Relaxed structures: SnMoO5

In SnMoO5, every Mo atom was replaced by Cr or W. Each began in the structure of SnMoO5, and the atoms and the lattice relaxed within its symmetry.

SnMoO5 (Pm), unstable to distortion according to a learned potential, relaxed in PBEsol (VASP):
{"group": "Pm", "cell": {"a": 3.805, "b": 3.742, "c": 6.678, "beta": 97.54}, "sites": [["Mo", "1a", 0.2756, 0, 0.2223], ["O", "1a", 0.2443, 0, 0.9116], ["O", "1a", 0.3789, 0, 0.4881], ["O", "1a", 0.8008, 0, 0.1743], ["O", "1b", 0.3218, 0.5, 0.2067], ["O", "1b", 0.7823, 0.5, 0.7174], ["Sn", "1a", 0.6963, 0, 0.7795]]}

SnCrO5 (Pm), held on the lattice of SnMoO5, relaxed in PBEsol (VASP) (doubtful):
{"group": "Pm", "cell": {"a": 3.805, "b": 3.742, "c": 6.678, "beta": 97.54}, "sites": [["Cr", "1a", 0.2637, 0, 0.2264], ["O", "1a", 0.2537, 0, 0.9176], ["O", "1a", 0.3717, 0, 0.4707], ["O", "1a", 0.8265, 0, 0.1802], ["O", "1b", 0.3189, 0.5, 0.2018], ["O", "1b", 0.7504, 0.5, 0.7072], ["Sn", "1a", 0.7151, 0, 0.7962]]}
